Relaxed structures: GaAl4As5

In GaAl4As5, one Al atom in 20 (site 4 of 4) was replaced by Cd or Pb. All runs used one cell of 50 atoms, in which the atoms and the lattice relaxed.

Cd substituting for Al (site 4 of 4) in GaAl4As5 (Cm), 1 in 20, relaxed in PBEsol:
50
Lattice="4.8425 0 -8.5548 -8.4953 0 -8.5667 -6.6689 10.0554 -0.0059" pbc="T T T"
As -9.717 8.047 -15.833
As -6.685 6.04 -14.126
Al -4.292 2.012 -13.695
Al -4.266 6.031 -13.677
As -3.761 0 -12.442
As -3.639 4.016 -12.415
As -10.308 6.04 -12.421
Cd -1.222 0 -11.993
Al -7.882 6.009 -11.969
As -7.276 3.992 -10.703
As -7.248 7.951 -10.654
As -0.579 2.105 -10.648
Ga -4.884 0 -10.289
Ga -4.854 4.024 -10.287
Ga -4.857 8.02 -10.255
Ga 1.812 2.036 -10.249
As 2.414 0 -8.997
As -4.24 2.013 -9.02
As -10.898 4.043 -8.987
As -4.23 6.013 -8.981
As -10.909 8.042 -9.026
Al -1.815 2.03 -8.552
Al -8.481 4.022 -8.559
Al -1.813 6.034 -8.553
Al -8.484 8.025 -8.558
Al 4.832 0 -8.542
As -1.201 0 -7.295
As -7.89 2.008 -7.272
As -1.226 4.035 -7.251
As -7.895 6.02 -7.257
Al 1.214 0 -6.855
Al -5.455 2.013 -6.877
Al 1.197 4.036 -6.85
Al -5.472 6.02 -6.856
Al -12.124 8.042 -6.883
As -4.786 0 -5.693
As 1.788 2.024 -5.579
As -4.858 4.016 -5.566
As -4.881 8.032 -5.585
Al -2.418 0 -5.151
Al -2.44 4.024 -5.116
Al -2.466 8.043 -5.134
As -8.498 8.046 -3.851
As -1.829 2.009 -3.845
Al 0.598 2 -3.424
Al -6.056 4.046 -3.408
Al -6.071 8.056 -3.43
As 1.186 0 -2.127
As -5.45 6.063 -2.142
Ga -3.027 6.032 -1.726

Cd substituting for Al (site 4 of 4) in GaAl4As5 (Cm), 1 in 20, relaxed in r2SCAN:
50
Lattice="4.8438 0 -8.5594 -8.5078 0 -8.577 -6.6758 10.0702 -0.0088" pbc="T T T"
As -9.734 8.059 -15.852
As -6.697 6.047 -14.141
Al -4.304 2.017 -13.709
Al -4.277 6.04 -13.69
As -3.783 0 -12.463
As -3.648 4.022 -12.43
As -10.324 6.048 -12.439
Cd -1.229 0 -11.998
Al -7.896 6.016 -11.982
As -0.582 2.121 -10.652
As -7.291 3.998 -10.715
As -7.257 7.949 -10.66
Ga -4.894 0 -10.297
Ga -4.865 4.031 -10.296
Ga -4.865 8.031 -10.264
As 2.415 0 -8.999
As -4.246 2.017 -9.027
As -10.912 4.049 -8.995
As -4.236 6.021 -8.986
As -10.922 8.054 -9.035
Al -1.82 2.034 -8.558
Al -8.495 4.028 -8.568
Al -1.819 6.042 -8.56
Al -8.495 8.036 -8.567
Al 4.835 0 -8.546
As -1.205 0 -7.302
As -7.902 2.011 -7.284
As -1.229 4.042 -7.259
As -7.905 6.028 -7.268
Al 1.211 0 -6.857
Al -5.467 2.019 -6.882
Al 1.195 4.04 -6.853
Al -5.481 6.03 -6.862
Al -12.143 8.051 -6.891
As -4.785 0 -5.715
As 1.787 2.027 -5.582
As -4.865 4.023 -5.573
As -4.889 8.043 -5.591
Al -2.422 0 -5.154
Al -2.445 4.03 -5.122
Al -2.472 8.053 -5.14
As -1.83 2.013 -3.853
As -8.506 8.057 -3.862
Al 0.598 2.003 -3.425
Al -6.064 4.055 -3.414
Al -6.078 8.067 -3.434
As 1.184 0 -2.131
As -5.46 6.073 -2.147
Ga -3.033 2.04 -1.696
Ga -3.033 6.04 -1.728

Pb substituting for Al (site 4 of 4) in GaAl4As5 (Cm), 1 in 20, spin-polarized, relaxed in PBEsol:
50
Lattice="4.8635 0 -8.5968 -8.5108 0 -8.5967 -6.6871 10.0864 0.0001" pbc="T T T"
As -6.688 6.053 -14.185
Al -4.305 2.054 -13.778
Al -4.262 6.043 -13.734
As -3.912 0 -12.514
As -3.643 4.032 -12.465
As -10.33 6.054 -12.464
Pb -1.212 0 -12.039
Al -7.901 5.985 -12.038
As -7.287 3.995 -10.742
As -0.54 2.24 -10.608
As -7.227 7.847 -10.608
Ga -4.919 0 -10.289
Ga -4.856 4.039 -10.332
Ga -4.811 8.039 -10.289
As -4.246 2.03 -9.059
As -10.933 8.056 -9.059
As 2.429 0 -9.031
As -10.914 4.06 -9.012
As -4.227 6.027 -9.012
Al 4.847 0 -8.587
Al -8.495 4.039 -8.591
Al -1.808 6.047 -8.591
Al -1.83 2.048 -8.545
Al -8.517 8.039 -8.545
As -1.185 0 -7.327
As -7.908 2.015 -7.303
As -1.225 4.056 -7.272
As -7.912 6.031 -7.271
As -1.221 8.071 -7.303
Al 1.23 0 -6.888
Al -5.47 2.052 -6.93
Al 1.204 4.046 -6.886
Al -5.484 6.041 -6.886
Al -12.157 8.034 -6.93
As -4.729 0 -5.835
As 1.79 2.033 -5.608
As -4.864 4.033 -5.588
As -4.897 8.054 -5.608
Al -2.377 0 -5.176
Al -2.481 8.032 -5.181
Al -2.438 4.043 -5.137
As -1.827 2.019 -3.866
As -8.514 8.068 -3.866
Al 0.607 2.002 -3.439
Al -6.077 4.101 -3.441
Al -6.08 8.084 -3.439
As 1.179 0 -2.132
As -5.463 6.091 -2.146
Ga -2.987 2.047 -1.692
Ga -3.032 6.048 -1.735

Pb substituting for Al (site 4 of 4) in GaAl4As5 (Cm), 1 in 20, spin-polarized, relaxed in r2SCAN (doubtful):
50
Lattice="4.8674 0 -8.6041 -8.5166 0 -8.6033 -6.692 10.0936 0.0004" pbc="T T T"
As -6.695 6.06 -14.194
Al -4.311 2.052 -13.789
Al -4.268 6.049 -13.744
As -3.92 0 -12.529
As -3.644 4.035 -12.48
As -10.336 6.058 -12.479
Pb -1.203 0 -12.049
Al -7.905 5.988 -12.044
As -7.297 3.994 -10.752
As -0.538 2.257 -10.608
As -7.23 7.837 -10.608
Ga -4.923 0 -10.303
Ga -4.859 4.041 -10.344
Ga -4.815 8.041 -10.296
As -4.247 2.034 -9.067
As -10.939 8.059 -9.067
As 2.435 0 -9.036
As -10.919 4.065 -9.014
As -4.227 6.029 -9.014
Al 4.853 0 -8.593
Al -1.827 2.053 -8.552
Al -8.499 4.041 -8.594
Al -1.807 6.053 -8.595
Al -8.52 8.041 -8.552
As -1.183 0 -7.336
As -7.912 2.016 -7.306
As -1.226 4.06 -7.273
As -7.918 6.034 -7.273
As -1.22 8.077 -7.307
Al 1.23 0 -6.895
Al -5.471 2.052 -6.939
Al 1.204 4.051 -6.888
Al -5.488 6.043 -6.888
Al -12.163 8.042 -6.938
As -4.723 0 -5.86
As 1.789 2.036 -5.612
As -4.87 4.033 -5.591
As -4.903 8.058 -5.612
Al -2.38 0 -5.187
Al -2.486 8.042 -5.185
Al -2.443 4.045 -5.14
As -1.829 2.018 -3.871
As -8.521 8.076 -3.871
Al 0.605 2.002 -3.442
Al -6.081 4.106 -3.44
Al -6.087 8.091 -3.442
As 1.174 0 -2.134
As -5.472 6.099 -2.148
Ga -2.99 2.052 -1.692
Ga -3.034 6.053 -1.741
